Relaxed structures: CdZnO2

Biaxial strain was applied to CdZnO2 in the (0001) plane. Positive strain is tensile. Indices refer to the conventional cell of the ordered crystal (R3m). The atoms and the rest of the lattice relaxed, so that the only stress is the imposed one.

CdZnO2 (R3m), -1% biaxial strain in the (0001) plane, relaxed in PBE (VASP):
{"group": "R3m", "cell": {"a": 3.393, "c": 17.369}, "sites": [["Cd", "3a", 0, 0, 0.0036], ["O", "3a", 0, 0, 0.1315], ["O", "3a", 0, 0, 0.6139], ["Zn", "3a", 0, 0, 0.5009]]}

CdZnO2 (R3m), +1% biaxial strain in the (0001) plane, relaxed in PBE (VASP):
{"group": "R3m", "cell": {"a": 3.462, "c": 17.084}, "sites": [["Cd", "3a", 0, 0, 0.002], ["O", "3a", 0, 0, 0.1326], ["O", "3a", 0, 0, 0.6154], ["Zn", "3a", 0, 0, 0.5]]}

CdZnO2 (R3m), +2% biaxial strain in the (0001) plane, relaxed in PBE (VASP):
{"group": "R3m", "cell": {"a": 3.496, "c": 16.944}, "sites": [["Cd", "3a", 0, 0, 0.9989], ["O", "3a", 0, 0, 0.3839], ["O", "3a", 0, 0, 0.8669], ["Zn", "3a", 0, 0, 0.5003]]}

CdZnO2 (R3m), +2% biaxial strain in the (0001) plane, other dimensions held, relaxed in PBE (VASP):
{"group": "R3m", "cell": {"a": 3.496, "c": 17.226}, "sites": [["Cd", "3a", 0, 0, 0.9984], ["O", "3a", 0, 0, 0.3844], ["O", "3a", 0, 0, 0.8676], ["Zn", "3a", 0, 0, 0.4996]]}
